Relaxed structures: W3MoSi8

In W3MoSi8, every Mo atom was replaced by V, Nb or Ta. Each began in the structure of W3MoSi8, and the atoms and the lattice relaxed within its symmetry.

W3VSi8 (P2/m), relaxed in PBEsol (GPAW):
{"group": "P2/m", "cell": {"a": 4.512, "b": 4.504, "c": 7.811, "beta": 90.08}, "sites": [["Si", "2m", 0.2435, 0, 0.4186], ["Si", "2m", 0.2493, 0, 0.0832], ["Si", "2n", 0, 0.5, 0.8277], ["Si", "2n", 0.4991, 0.5, 0.3382], ["V", "1f", 0, 0.5, 0.5], ["W", "1e", 0.5, 0.5, 0], ["W", "2m", 0.2519, 0, 0.75]]}

W3NbSi8 (P2/m), relaxed in PBEsol (GPAW):
{"group": "P2/m", "cell": {"a": 4.564, "b": 4.548, "c": 7.891, "beta": 90.19}, "sites": [["Nb", "1f", 0, 0.5, 0.5], ["Si", "2m", 0.2498, 0, 0.4168], ["Si", "2m", 0.2513, 0, 0.083], ["Si", "2n", 0.0013, 0.5, 0.8336], ["Si", "2n", 0.4998, 0.5, 0.3323], ["W", "1e", 0.5, 0.5, 0], ["W", "2m", 0.2494, 0, 0.7521]]}

W3TaSi8 (P2/m), relaxed in PBEsol (GPAW):
{"group": "P2/m", "cell": {"a": 4.562, "b": 4.551, "c": 7.892, "beta": 90.13}, "sites": [["Si", "2m", 0.2499, 0, 0.4165], ["Si", "2m", 0.2511, 0, 0.0827], ["Si", "2n", 0.0015, 0.5, 0.834], ["Si", "2n", 0.4992, 0.5, 0.332], ["Ta", "1f", 0, 0.5, 0.5], ["W", "1e", 0.5, 0.5, 0], ["W", "2m", 0.2493, 0, 0.7519]]}
